Sr3Pb3N2Bi2 (P-3m1)

This crystal was derived from Sr3NBi (P63/mmc) by making a 2 + 2 superlattice of Sr and Pb (0001) planes (on the ordered crystal's own axes).

We optimised the atoms and lattice with plane-wave r2SCAN in VASP, keeping the symmetry. For comparison we relaxed it with PBEsol (VASP) and the machine-learned potential PET-OMAD-S.

Computing times, on virtual CPUs of a shared Intel Xeon server
Method | k-points | One run
r2SCAN (VASP) | 4×4×2 | not given
r2SCAN (GPAW) | 4×4×2 | 28 min on 8 CPUs
PBEsol (VASP) | 4×4×2 | not given
mTASK (VASP) | 4×4×2 | not given
HSE06 (VASP) | 2×2×1 | not given
PET-OMAD-S | n/a | under 1 s on 1 CPU
One run is the wall time to compute the 20-atom cell from scratch, at fixed geometry with those k-points, plus any analysis of its bands, orbitals and charges, which differs between methods.

Spin-orbit coupling is left out of the properties listed below, though the crystal holds Bi and Pb.

Band gap (eV): r2SCAN gives 0.05, PBEsol gives 0.00
Formation energy (eV/atom): r2SCAN gives −0.464, PBEsol gives −0.387, PET-OMAD-S gives −0.378
Volume per atom (Å³): r2SCAN gives 28.23, PBEsol gives 26.99, PET-OMAD-S gives 27.00
Bulk modulus (GPa): PET-OMAD-S gives 36

The r2SCAN gap is so narrow that the bands may be crossed or inverted. Local-orbital LDA in the program SIESTA disagrees on the formation energy, giving −0.595 eV/atom.

At 0 K, PET-OMAD-S finds no imaginary vibration in a supercell of 80 atoms.

The crystal is trigonal (P-3m1). Its primitive cell in fractional coordinates:
a, b, c = 7.175, 7.175, 12.664 Å; α, β, γ = 90°, 90°, 120°
N 0 0 0.2599
N 0 0 0.7401
N 0 0 0
N 0 0 0.5
Pb 0.155 0.31 0.3743
Pb 0.845 0.69 0.6257
Pb 0.845 0.155 0.6257
Pb 0.155 0.845 0.3743
Pb 0.69 0.845 0.3743
Pb 0.31 0.155 0.6257
Sr 0.1578 0.3157 0.8746
Sr 0.8422 0.6843 0.1254
Sr 0.8422 0.1578 0.1254
Sr 0.1578 0.8422 0.8746
Sr 0.6843 0.8422 0.8746
Sr 0.3157 0.1578 0.1254
Bi 0.6667 0.3333 0.3568
Bi 0.6667 0.3333 0.8923
Bi 0.3333 0.6667 0.1077
Bi 0.3333 0.6667 0.6432